Relaxed structures: Hf3SSe2Te3

The amount of Cl in Hf3SSe2Te3 was varied, by putting it in place of one Te atom (site 2 of 3) in cells of 36 and 18 atoms. In each cell the atoms and the lattice relaxed.

Cl substituting for Te (site 2 of 3) in Hf3SSe2Te3 (P3m1), 8.33% Cl, relaxed in r2SCAN+D3(BJ) (VASP):
{"group": "P3m1", "cell": {"a": 7.613, "c": 19.356}, "sites": [["Cl", "1a", 0, 0, 0.9306], ["Hf", "1b", "1/3", "2/3", 0.0031], ["Hf", "1b", "1/3", "2/3", 0.341], ["Hf", "1b", "1/3", "2/3", 0.6448], ["Hf", "3d", 0.3333, 0.1666, 0.341], ["Hf", "3d", 0.3336, 0.1668, 0.6431], ["Hf", "3d", 0.3371, 0.1686, 0.0045], ["S", "1a", 0, 0, 0.5775], ["S", "3d", 0.0013, 0.5006, 0.5781], ["Se", "1a", 0, 0, 0.2619], ["Se", "1c", "2/3", "1/3", 0.4199], ["Se", "3d", 0, 0.5, 0.2619], ["Se", "3d", 0.1667, 0.3334, 0.4198], ["Te", "1c", "2/3", "1/3", 0.0978], ["Te", "1c", "2/3", "1/3", 0.7392], ["Te", "3d", 0.1656, 0.3313, 0.7399], ["Te", "3d", 0.1663, 0.3326, 0.0968], ["Te", "3d", 0.501, 0.0019, 0.9096]]}

Cl substituting for Te (site 2 of 3) in Hf3SSe2Te3 (P3m1), 8.33% Cl, relaxed in rev-vdW-DF2 (VASP):
{"group": "P3m1", "cell": {"a": 7.571, "c": 19.267}, "sites": [["Cl", "1a", 0, 0, 0.929], ["Hf", "1b", "1/3", "2/3", 0.0033], ["Hf", "1b", "1/3", "2/3", 0.3405], ["Hf", "1b", "1/3", "2/3", 0.6452], ["Hf", "3d", 0.3333, 0.1666, 0.3406], ["Hf", "3d", 0.3337, 0.1669, 0.643], ["Hf", "3d", 0.3366, 0.1683, 0.0046], ["S", "1a", 0, 0, 0.5759], ["S", "3d", 0.0018, 0.5009, 0.5767], ["Se", "1a", 0, 0, 0.2592], ["Se", "1c", "2/3", "1/3", 0.4214], ["Se", "3d", 0.1667, 0.3334, 0.4214], ["Se", "3d", 0.5, 0, 0.2592], ["Te", "1c", "2/3", "1/3", 0.0998], ["Te", "1c", "2/3", "1/3", 0.7416], ["Te", "3d", 0.1652, 0.3305, 0.7425], ["Te", "3d", 0.1664, 0.3328, 0.0991], ["Te", "3d", 0.5009, 0.0019, 0.9077]]}

Cl substituting for Te (site 2 of 3) in Hf3SSe2Te3 (P3m1), 16.7% Cl, relaxed in r2SCAN+D3(BJ) (VASP):
18
Lattice="1.8925 -3.2779 0 -3.785 0 0 0 0 -38.4361" pbc="T T T"
Te -1.892 -1.093 -36.713
Te 0 -2.185 -33.383
Hf 0 0 -31.512
S -1.892 -1.093 -30.229
Se 0 -2.185 -27.175
Hf 0 0 -25.643
Se -1.892 -1.093 -24.097
Te 0 -2.185 -20.927
Hf 0 0 -19.155
Cl -1.892 -1.093 -17.635
Te 0 -2.185 -14.414
Hf 0 0 -12.541
S -1.892 -1.093 -11.26
Se 0 -2.185 -8.202
Hf 0 0 -6.665
Se -1.892 -1.093 -5.126
Te 0 -2.185 -1.928
Hf 0 0 -0.102

Cl substituting for Te (site 2 of 3) in Hf3SSe2Te3 (P3m1), 16.7% Cl, relaxed in rev-vdW-DF2 (VASP):
18
Lattice="1.8812 -3.2584 0 -3.7625 0 0 0 0 -38.3217" pbc="T T T"
Te -1.881 -1.086 -36.56
Te 0 -2.172 -33.329
Hf 0 0 -31.419
S -1.881 -1.086 -30.111
Se 0 -2.172 -27.133
Hf 0 0 -25.569
Se -1.881 -1.086 -23.987
Te 0 -2.172 -20.935
Hf 0 0 -19.127
Cl -1.881 -1.086 -17.584
Te 0 -2.172 -14.393
Hf 0 0 -12.482
S -1.881 -1.086 -11.176
Se 0 -2.172 -8.195
Hf 0 0 -6.625
Se -1.881 -1.086 -5.051
Te 0 -2.172 -1.959
Hf 0 0 -0.099
